Computed properties of GaVCGe (R3m)

This crystal was built from InVCGe (R3m; itself made from SiGe by substitution) by replacing In by Ga.

Method
PBEsol: plane-wave DFT (VASP), gave the structure
PET-OMat-S: machine-learned potential, relaxed for itself

Computing times, on virtual CPUs of a shared server
Method | k-points | One run
PBEsol (VASP) | 13×13×13 | 4.8 min on 2 CPUs
PET-OMat-S | n/a | under 1 s on 1 CPU
One run is the wall time to compute the 4-atom cell from scratch, at fixed geometry with those k-points, plus any analysis of its bands, orbitals and charges, which differs between methods.

The cell's proportions changed by 28% as it relaxed. A machine-learned potential finds that this structure, once disturbed, distorts and gains at least 34 meV per atom. The density of states is a broadened average over interpolated bands, and can be 20% or more from the value at the Fermi level itself. The formation energy's elemental references include diamond-cubic C. The Fermi velocity is from interpolated bands, which at times puts it 10 to 20% too low. The spins were started parallel, and another order may lie lower.

Structure
The crystal is trigonal (R3m). Its primitive cell in POSCAR format:
GaVCGe
1.0
-3.217 0 0
1.6085 -2.786 0
1.6085 0.9287 6.7549
C V Ge Ga
1 1 1 1
Direct
0.2455 0.1228 0.3683
0.0675 0.0337 0.1012
0.2177 0.6088 0.8265
0.9693 0.4846 0.4539

Stability
At 0 K, PET-OMat-S finds it unstable, with imaginary vibration in a supercell of 64 atoms (down to 109i cm⁻¹). In PBEsol it is unstable against its elements.

Properties
Formation energy (eV/atom): PBEsol gives 0.504, PET-OMat-S gives 0.452
Spin moment per atom (μB): PBEsol gives 0.08
Volume per atom (Å³): PBEsol gives 15.13, PET-OMat-S gives 15.68
Bulk modulus (GPa): PET-OMat-S gives 98
Density of states at E_F (states/eV per atom): PBEsol gives 0.72
Mean Fermi velocity (10⁵ m/s): PBEsol gives 2.7

It has no band gap in PBEsol, and the states at the Fermi level are mainly V d. In GPAW, PBEsol gives a formation energy of 0.569 eV/atom.